Computed properties of La2ZnSi (Amm2)

La2ZnSi was built from La2AlSi (Amm2) by replacing Al by Zn.

How was it computed?
Structure relaxed by r2SCAN in our DFT code. Relaxed separately: PBEsol (our DFT code).

Computing times, on virtual CPUs of a shared AMD EPYC server
Method | k-points | One run
r2SCAN (our DFT code) | 9×9×9 | 69 s on 1 CPU
PBEsol (our DFT code) | 9×9×9 | 53 s on 1 CPU
HSE06 (our DFT code) | 7×7×7 | 68 s on 4 CPUs
HSE12 (our DFT code) | 7×7×7 | 68 s on 4 CPUs
One run is the wall time to compute the 4-atom cell from scratch, at fixed geometry with those k-points, plus any analysis of its bands, orbitals and charges, which differs between methods.

The plasma energy is the unscreened one, from the bands' slopes on the Fermi surface, which was sampled on a fine grid of its own, and not on the k-mesh. It is not the plasmon's energy, which is shifted by transitions between bands. Among metals that have been measured, Drude fits to optical data mostly come within 10% of such values for simple and noble metals. They are up to about 40% lower for transition metals and their compounds, and lower still for strongly correlated ones. The mean over directions is a root mean square. The product ρλ of resistivity and mean free path follows from the Fermi surface alone, which was sampled on a fine grid of its own, and not on the k-mesh. It assumes one mean free path λ for all electrons, and gives neither ρ nor λ by itself. The smaller it is, the less resistivity a thin film's or wire's surfaces add. As a guide to real films it is rough: among metals that have been measured, fits to resistivity against thickness match it for some, and are larger for most, at times tenfold. The mean over directions is a harmonic one.

Where are the atoms?
data_La2ZnSi
_symmetry_space_group_name_H-M 'Amm2'
_symmetry_Int_Tables_number 38
_cell_length_a 4.182
_cell_length_b 4.474
_cell_length_c 11.419
_cell_angle_alpha 90
_cell_angle_beta 90
_cell_angle_gamma 90
loop_
_atom_site_label
_atom_site_fract_x
_atom_site_fract_y
_atom_site_fract_z
Zn1 0 0 0.2962
Si1 0.5 0 0.4248
La1 0 0 0.999
La2 0.5 0 0.7143

What does the calculation predict?
Method | Formation energy (eV/atom) | Volume per atom (Å³) | Drude plasma energy (mean over directions), in eV | Resistivity times mean free path, ρλ (mean over directions), in 10⁻¹⁶ Ω m²
r2SCAN | −0.582 | 26.70 | 2.17 | 33.7
PBEsol | −0.521 | 25.31 | 2.40 | 29.7

It has no band gap in r2SCAN, and the states at the Fermi level are mainly La d. It has none in HSE06 or HSE12 either. PBEsol+D3 in the program GPAW has no result, as it didn't converge within the allowed steps.

What is known of its stability?
At 0 K, PBEsol finds an imaginary vibration in a supercell of 108 atoms, which may only come from too few k-points, though PBEsol in the program VASP finds no imaginary vibration at the zone centre.